Trigonal PbSnI4 from first principles

The starting structure is that of PbI2 (R-3m), with 1/2 of the Pb replaced by Sn in one ordered arrangement.

We optimised the atoms and lattice with plane-wave PBE+D3(BJ) in VASP, keeping the symmetry. For comparison we relaxed it with the machine-learned potential PET-OMat-S+D3(BJ).

Computing times, on virtual CPUs of a shared server
Method | k-points | One run
PBE+D3(BJ) (VASP) | 6×6×6 | 2.6 min on 1 CPU
r2SCAN+rVV10 (VASP) | 6×6×6 | 5.4 min on 1 CPU
HSE06 (VASP) | 3×3×3 | 3.5 min on 2 CPUs
PET-OMat-S+D3(BJ) | n/a | under 1 s on 1 CPU
One run is the wall time to compute the 6-atom cell from scratch, at fixed geometry with those k-points, plus any analysis of its bands, orbitals and charges, which differs between methods.

The formation energy's elemental references include the I2 molecule.

{"space_group": "R-3m (No. 166, hexagonal axes)", "abc_angstrom": [4.508, 4.508, 42.057], "angles": [90, 90, 120], "sites": [["Sn", "3b", 0, 0, 0.5], ["I", "6c", 0, 0, 0.1227], ["I", "6c", 0, 0, 0.2877], ["Pb", "3a", 0, 0, 0]]}

Sn has 6 I at 3.19 Å; Pb has 6 I at 3.23 Å.

Method | Formation energy (eV/atom) | Bulk modulus (GPa) | Shear modulus (GPa)
PBE+D3(BJ) | −0.878 | 14 | 7
PET-OMat-S+D3(BJ) | −0.888 | 13 | 6

At 0 K, PBE+D3(BJ) finds no imaginary vibration at the zone centre.